Relaxed structures: Sr3Ta2O8

A uniaxial stress strained Sr3Ta2O8 along [1-100]. Positive strain is tensile. The atoms and the rest of the lattice relaxed, so that the only stress is the imposed one.

Sr3Ta2O8 (R-3m), -2% uniaxial strain along [1-100], relaxed in r2SCAN (VASP):
{"group": "C2/m", "cell": {"a": 10.098, "b": 5.988, "c": 7.468, "beta": 115.52}, "sites": [["O", "4i", 0.1834, 0.5, 0.0617], ["O", "4i", 0.2391, 0.5, 0.6983], ["O", "8j", 0.017, 0.2425, 0.3033], ["Sr", "2a", 0, 0, 0], ["Sr", "4i", 0.1901, 0, 0.5841], ["Ta", "4i", 0.0949, 0.5, 0.7887]]}

Sr3Ta2O8 (R-3m), -2% uniaxial strain along [1-100], relaxed in PBEsol (VASP):
{"group": "C2/m", "cell": {"a": 10.054, "b": 5.969, "c": 7.361, "beta": 114.65}, "sites": [["O", "4i", 0.1791, 0.5, 0.0642], ["O", "4i", 0.2422, 0.5, 0.6996], ["O", "8j", 0.0131, 0.2387, 0.3034], ["Sr", "2a", 0, 0, 0], ["Sr", "4i", 0.1855, 0, 0.5838], ["Ta", "4i", 0.0952, 0.5, 0.7891]]}

Sr3Ta2O8 (R-3m), -1% uniaxial strain along [1-100], relaxed in r2SCAN (VASP):
{"group": "C2/m", "cell": {"a": 10.2, "b": 5.971, "c": 7.466, "beta": 115.77}, "sites": [["O", "4i", 0.1832, 0.5, 0.0621], ["O", "4i", 0.2393, 0.5, 0.6984], ["O", "8j", 0.0153, 0.242, 0.3027], ["Sr", "2a", 0, 0, 0], ["Sr", "4i", 0.1891, 0, 0.5832], ["Ta", "4i", 0.0961, 0.5, 0.7886]]}

Sr3Ta2O8 (R-3m), -1% uniaxial strain along [1-100], relaxed in PBEsol (VASP):
{"group": "C2/m", "cell": {"a": 10.157, "b": 5.956, "c": 7.344, "beta": 114.72}, "sites": [["O", "4i", 0.1787, 0.5, 0.065], ["O", "4i", 0.2428, 0.5, 0.6999], ["O", "8j", 0.0103, 0.238, 0.3026], ["Sr", "2a", 0, 0, 0], ["Sr", "4i", 0.1834, 0, 0.5827], ["Ta", "4i", 0.0969, 0.5, 0.7894]]}

Sr3Ta2O8 (R-3m), +1% uniaxial strain along [1-100], relaxed in r2SCAN (VASP):
{"group": "C2/m", "cell": {"a": 10.407, "b": 5.932, "c": 7.541, "beta": 117.4}, "sites": [["O", "4i", 0.1873, 0.5, 0.0625], ["O", "4i", 0.2363, 0.5, 0.6979], ["O", "8j", 0.018, 0.2439, 0.3019], ["Sr", "2a", 0, 0, 0], ["Sr", "4i", 0.1935, 0, 0.5813], ["Ta", "4i", 0.0971, 0.5, 0.7882]]}

Sr3Ta2O8 (R-3m), +1% uniaxial strain along [1-100], relaxed in PBEsol (VASP):
{"group": "C2/m", "cell": {"a": 10.359, "b": 5.905, "c": 7.498, "beta": 117.46}, "sites": [["O", "4i", 0.1879, 0.5, 0.0638], ["O", "4i", 0.2371, 0.5, 0.6974], ["O", "8j", 0.0187, 0.2425, 0.3022], ["Sr", "2a", 0, 0, 0], ["Sr", "4i", 0.1934, 0, 0.5807], ["Ta", "4i", 0.097, 0.5, 0.7878]]}

Sr3Ta2O8 (R-3m), +2% uniaxial strain along [1-100], relaxed in r2SCAN (VASP):
{"group": "C2/m", "cell": {"a": 10.511, "b": 5.94, "c": 7.38, "beta": 115.4}, "sites": [["O", "4i", 0.1811, 0.5, 0.0658], ["O", "4i", 0.2424, 0.5, 0.6993], ["O", "8j", 0.0042, 0.2388, 0.2994], ["Sr", "2a", 0, 0, 0], ["Sr", "4i", 0.1798, 0, 0.5795], ["Ta", "4i", 0.102, 0.5, 0.7906]]}

Sr3Ta2O8 (R-3m), +2% uniaxial strain along [1-100], relaxed in PBEsol (VASP):
{"group": "C2/m", "cell": {"a": 10.467, "b": 5.925, "c": 7.29, "beta": 114.83}, "sites": [["O", "4i", 0.1792, 0.5, 0.0685], ["O", "4i", 0.2448, 0.5, 0.7001], ["O", "8j", 0.0018, 0.2364, 0.299], ["Sr", "2a", 0, 0, 0], ["Sr", "4i", 0.1767, 0, 0.5788], ["Ta", "4i", 0.1027, 0.5, 0.7913]]}

Sr3Ta2O8 (R-3m), +2% uniaxial strain along [1-100], other dimensions held, relaxed in r2SCAN (VASP):
{"group": "C2/m", "cell": {"a": 10.51, "b": 5.949, "c": 7.57, "beta": 117.57}, "sites": [["O", "4i", 0.1871, 0.5, 0.0624], ["O", "4i", 0.2363, 0.5, 0.6987], ["O", "8j", 0.0162, 0.2442, 0.3011], ["Sr", "2a", 0, 0, 0], ["Sr", "4i", 0.1923, 0, 0.5804], ["Ta", "4i", 0.098, 0.5, 0.7886]]}

Sr3Ta2O8 (R-3m), +2% uniaxial strain along [1-100], other dimensions held, relaxed in PBEsol (VASP):
{"group": "C2/m", "cell": {"a": 10.461, "b": 5.921, "c": 7.525, "beta": 117.61}, "sites": [["O", "4i", 0.1878, 0.5, 0.0637], ["O", "4i", 0.2372, 0.5, 0.6981], ["O", "8j", 0.0167, 0.2428, 0.3014], ["Sr", "2a", 0, 0, 0], ["Sr", "4i", 0.192, 0, 0.5798], ["Ta", "4i", 0.0981, 0.5, 0.7882]]}
